Relaxed structures: Ta2VMoP4

A uniaxial stress strained Ta2VMoP4 along [010]. Positive strain is tensile. Indices refer to the conventional cell of the ordered crystal (Pm). The atoms and the rest of the lattice relaxed, so that the only stress is the imposed one.

Ta2VMoP4 (Pm), -2% uniaxial strain along [010], relaxed in PBE (VASP):
{"group": "Pm", "cell": {"a": 5.81, "b": 3.246, "c": 6.384, "beta": 90.02}, "sites": [["Mo", "1b", 0.4948, 0.5, 0.8098], ["P", "1a", 0.1949, 0, 0.9352], ["P", "1a", 0.692, 0, 0.5602], ["P", "1b", 0.2962, 0.5, 0.4294], ["P", "1b", 0.817, 0.5, 0.0702], ["Ta", "1a", 0.5085, 0, 0.1921], ["Ta", "1b", 0.992, 0.5, 0.6926], ["V", "1a", 0.0046, 0, 0.3106]]}

Ta2VMoP4 (Pm), -1% uniaxial strain along [010], relaxed in PBE (VASP):
{"group": "Pm", "cell": {"a": 5.805, "b": 3.279, "c": 6.362, "beta": 90.02}, "sites": [["Mo", "1b", 0.4945, 0.5, 0.8098], ["P", "1a", 0.1954, 0, 0.9337], ["P", "1a", 0.6926, 0, 0.5616], ["P", "1b", 0.2958, 0.5, 0.428], ["P", "1b", 0.8164, 0.5, 0.0714], ["Ta", "1a", 0.5087, 0, 0.1921], ["Ta", "1b", 0.9919, 0.5, 0.6927], ["V", "1a", 0.0048, 0, 0.3107]]}

Ta2VMoP4 (Pm), +1% uniaxial strain along [010], relaxed in PBE (VASP):
{"group": "Pm", "cell": {"a": 5.797, "b": 3.345, "c": 6.317, "beta": 90.02}, "sites": [["Mo", "1b", 0.4941, 0.5, 0.81], ["P", "1a", 0.1964, 0, 0.9307], ["P", "1a", 0.6938, 0, 0.5644], ["P", "1b", 0.2952, 0.5, 0.4253], ["P", "1b", 0.8151, 0.5, 0.0741], ["Ta", "1a", 0.509, 0, 0.1919], ["Ta", "1b", 0.9914, 0.5, 0.6925], ["V", "1a", 0.005, 0, 0.3111]]}

Ta2VMoP4 (Pm), +2% uniaxial strain along [010], relaxed in PBE (VASP):
{"group": "Pm", "cell": {"a": 5.794, "b": 3.378, "c": 6.294, "beta": 90.02}, "sites": [["Mo", "1b", 0.4939, 0.5, 0.8101], ["P", "1a", 0.197, 0, 0.9291], ["P", "1a", 0.6944, 0, 0.5658], ["P", "1b", 0.2949, 0.5, 0.4239], ["P", "1b", 0.8143, 0.5, 0.0755], ["Ta", "1a", 0.5092, 0, 0.1918], ["Ta", "1b", 0.9911, 0.5, 0.6924], ["V", "1a", 0.0051, 0, 0.3113]]}

Ta2VMoP4 (Pm), +2% uniaxial strain along [010], other dimensions held, relaxed in PBE (VASP):
{"group": "Pm", "cell": {"a": 5.801, "b": 3.378, "c": 6.34, "beta": 90.01}, "sites": [["Mo", "1b", 0.4945, 0.5, 0.8102], ["P", "1a", 0.1982, 0, 0.9288], ["P", "1a", 0.6947, 0, 0.5653], ["P", "1b", 0.2942, 0.5, 0.4242], ["P", "1b", 0.8136, 0.5, 0.0751], ["Ta", "1a", 0.5086, 0, 0.1922], ["Ta", "1b", 0.9915, 0.5, 0.6929], ["V", "1a", 0.0047, 0, 0.3113]]}
